Crystal record: Mg2Cd2O3S (P4/mmm)

The starting structure is that of MgO (Fm-3m), with 1/2 of the Mg replaced by Cd and 1/4 of the O replaced by S in one ordered arrangement.

The geometry is from PBEsol (Quantum ESPRESSO, 45 Ry cutoff) under symmetry constraints. Single-point runs followed with optB88-vdW (VASP). Values from the machine-learned potential MACE-MPA-0 follow a separate relaxation.

Computing times, on virtual CPUs of a shared server
Method | k-points | One run
PBEsol (Quantum ESPRESSO) | 11×11×4 | 1.8 min on 4 CPUs
optB88-vdW (VASP) | 11×11×4 | not given
MACE-MPA-0 | n/a | under 1 s on 1 CPU
One run is the wall time to compute the 8-atom cell from scratch, at fixed geometry with those k-points, plus any analysis of its bands, orbitals and charges, which differs between methods.

A machine-learned potential finds that this structure, once disturbed, distorts and gains at least 56 meV per atom. The formation energy's elemental references include the S8 molecule.

The crystal is tetragonal (P4/mmm). Its primitive cell in POSCAR format:
Mg2Cd2O3S
1.0
3.3901 0 0
0 3.3901 0
0 0 9.376
O Mg S Cd
3 2 1 2
Direct
0 0 0
0.5 0.5 0.229
0.5 0.5 0.771
0.5 0.5 0
0.5 0.5 0.5
0 0 0.5
0 0 0.7689
0 0 0.2311

Cd has 5 O at 2.17 to 2.40 and 1 S at 2.52 Å.

Band gap (eV): PBEsol gives 0.11, optB88-vdW gives 0.30
Formation energy (eV/atom): PBEsol gives −1.455, MACE-MPA-0 gives −1.495
Volume per atom (Å³): PBEsol gives 13.47, MACE-MPA-0 gives 14.00
Bulk modulus (GPa): MACE-MPA-0 gives 108
Harmonic-mean electron mass (m_e): optB88-vdW gives 0.177
Harmonic-mean hole mass (m_e): optB88-vdW gives 0.58

At 0 K, MACE-MPA-0 finds it unstable, with imaginary vibration at the zone centre (down to 176i cm⁻¹).